Relaxed structures: Ta3W4Mo2

Films of Ta3W4Mo2 were cut with (0001) or (10-10) faces. Each has the bulk's composition, and bare surfaces. Indices refer to the conventional cell of the ordered crystal (P-3m1). The in-plane lattice was held at the bulk's, and all atoms relaxed.

Ta3W4Mo2 (P-3m1), relaxed in r2SCAN+SOC (our DFT code):
{"group": "P-3m1", "cell": {"a": 4.537, "c": 8.289}, "sites": [["Mo", "2d", "1/3", "2/3", 0.7814], ["Ta", "1a", 0, 0, 0], ["Ta", "2d", "1/3", "2/3", 0.4427], ["W", "2c", 0, 0, 0.3342], ["W", "2d", "1/3", "2/3", 0.1106]]}

Ta3W4Mo2 (P-3m1), relaxed in vdW-DF-C09 (SIESTA):
{"group": "P-3m1", "cell": {"a": 4.521, "c": 8.271}, "sites": [["Mo", "2d", "1/3", "2/3", 0.7811], ["Ta", "1a", 0, 0, 0], ["Ta", "2d", "1/3", "2/3", 0.4426], ["W", "2c", 0, 0, 0.3339], ["W", "2d", "1/3", "2/3", 0.1107]]}

The (0001) surface of Ta3W4Mo2 (P-3m1), 16.5 Å film, relaxed in r2SCAN (our DFT code):
18
Lattice="4.5361 0 0 -2.2681 3.9284 0 0 0 28.5481" pbc="T T F"
Ta 2.268 1.309 6.629
W 0 0 7.49
Mo 0 2.619 8.246
W 2.268 1.309 9.207
Ta 0 0 10.127
W 0 2.619 11.043
Mo 2.268 1.309 11.943
W 0 0 12.91
Ta 0 2.619 13.79
Ta 2.268 1.309 14.759
W 0 0 15.639
Mo 0 2.619 16.605
W 2.268 1.309 17.505
Ta 0 0 18.421
W 0 2.619 19.341
Mo 2.268 1.309 20.302
W 0 0 21.058
Ta 0 2.619 21.919

The (0001) surface of Ta3W4Mo2 (P-3m1), 16.5 Å film, relaxed in PBEsol (our DFT code):
18
Lattice="4.5102 0 0 -2.2551 3.9059 0 0 0 28.5481" pbc="T T F"
Ta 2.255 1.302 6.666
W 0 0 7.523
Mo 0 2.604 8.271
W 2.255 1.302 9.237
Ta 0 0 10.149
W 0 2.604 11.058
Mo 2.255 1.302 11.955
W 0 0 12.914
Ta 0 2.604 13.793
Ta 2.255 1.302 14.755
W 0 0 15.634
Mo 0 2.604 16.594
W 2.255 1.302 17.49
Ta 0 0 18.399
W 0 2.604 19.311
Mo 2.255 1.302 20.278
W 0 0 21.025
Ta 0 2.604 21.882

The (0001) surface of Ta3W4Mo2 (P-3m1), 16.5 Å film, relaxed in r2SCAN+SOC (our DFT code):
18
Lattice="4.5367 0 0 -2.2684 3.9289 0 0 0 28.5481" pbc="T T F"
Ta 2.268 1.31 6.629
W 0 0 7.49
Mo 0 2.619 8.244
W 2.268 1.31 9.213
Ta 0 0 10.129
W 0 2.619 11.045
Mo 2.268 1.31 11.946
W 0 0 12.911
Ta 0 2.619 13.793
Ta 2.268 1.31 14.755
W 0 0 15.638
Mo 0 2.619 16.603
W 2.268 1.31 17.503
Ta 0 0 18.419
W 0 2.619 19.336
Mo 2.268 1.31 20.304
W 0 0 21.058
Ta 0 2.619 21.919

The (0001) surface of Ta3W4Mo2 (P-3m1), 16.5 Å film, relaxed in vdW-DF-C09 (SIESTA):
18
Lattice="4.5209 0 0 -2.2605 3.9152 0 0 0 28.5481" pbc="T T F"
Ta 2.26 1.305 6.646
W 0 0 7.503
Mo 0 2.61 8.26
W 2.26 1.305 9.222
Ta 0 0 10.136
W 0 2.61 11.049
Mo 2.26 1.305 11.95
W 0 0 12.91
Ta 0 2.61 13.793
Ta 2.26 1.305 14.755
W 0 0 15.638
Mo 0 2.61 16.598
W 2.26 1.305 17.499
Ta 0 0 18.412
W 0 2.61 19.326
Mo 2.26 1.305 20.289
W 0 0 21.046
Ta 0 2.61 21.902

The (10-10) surface of Ta3W4Mo2 (P-3m1), 7.8 Å film, relaxed in r2SCAN (our DFT code):
18
Lattice="4.5361 0 0 0 8.2888 0 0 0 19.5097" pbc="T T F"
Ta 0 3.797 6.522
W 0 1.091 6.692
Mo 0 6.57 6.704
W 2.268 2.785 7.773
W 2.268 5.477 7.774
Ta 2.268 8.282 7.753
Mo 0 1.812 9.084
Ta 0 4.608 9.094
W 0 7.375 9.095
W 2.268 0.914 10.415
Ta 2.268 3.681 10.416
Mo 2.268 6.477 10.426
W 0 2.812 11.735
W 0 5.503 11.737
Ta 0 0.007 11.757
Mo 2.268 1.719 12.806
W 2.268 7.198 12.818
Ta 2.268 4.492 12.987

The (10-10) surface of Ta3W4Mo2 (P-3m1), 7.8 Å film, relaxed in PBEsol (our DFT code):
18
Lattice="4.5102 0 0 0 8.2481 0 0 0 19.5097" pbc="T T F"
Ta 0 3.774 6.546
W 0 1.077 6.706
Mo 0 6.53 6.722
W 2.255 2.771 7.786
W 2.255 5.456 7.786
Ta 2.255 8.244 7.764
Mo 0 1.806 9.092
Ta 0 4.586 9.1
W 0 7.34 9.105
W 2.255 0.908 10.405
Ta 2.255 3.662 10.41
Mo 2.255 6.442 10.417
Ta 0 0.004 11.746
W 0 2.792 11.724
W 0 5.477 11.724
Mo 2.255 1.718 12.788
W 2.255 7.172 12.804
Ta 2.255 4.474 12.964

The (10-10) surface of Ta3W4Mo2 (P-3m1), 7.8 Å film, relaxed in r2SCAN+SOC (our DFT code):
18
Lattice="4.5367 0 0 0 8.2889 0 0 0 19.5097" pbc="T T F"
Ta 0 3.805 6.519
W 0 1.1 6.691
Mo 0 6.577 6.704
W 2.268 2.783 7.771
W 2.268 5.475 7.774
Ta 2.268 8.279 7.751
Mo 0 1.815 9.086
Ta 0 4.608 9.095
W 0 7.375 9.096
W 2.268 0.914 10.414
Ta 2.268 3.681 10.415
Mo 2.268 6.474 10.424
W 0 2.814 11.736
W 0 5.505 11.738
Ta 0 0.01 11.759
Mo 2.268 1.712 12.806
W 2.268 7.189 12.819
Ta 2.268 4.484 12.991

The (10-10) surface of Ta3W4Mo2 (P-3m1), 7.8 Å film, relaxed in vdW-DF-C09 (SIESTA):
18
Lattice="4.5209 0 0 0 8.2711 0 0 0 19.5097" pbc="T T F"
Ta 0 3.778 6.544
W 0 1.079 6.694
Mo 0 6.543 6.71
Ta 2.26 0.003 7.758
W 2.26 2.784 7.785
W 2.26 5.478 7.782
Mo 0 1.811 9.097
Ta 0 4.598 9.099
W 0 7.359 9.11
W 2.26 0.912 10.4
Ta 2.26 3.673 10.411
Mo 2.26 6.46 10.413
W 0 2.793 11.728
W 0 5.487 11.725
Ta 0 8.268 11.752
Mo 2.26 1.728 12.8
W 2.26 7.192 12.815
Ta 2.26 4.493 12.966
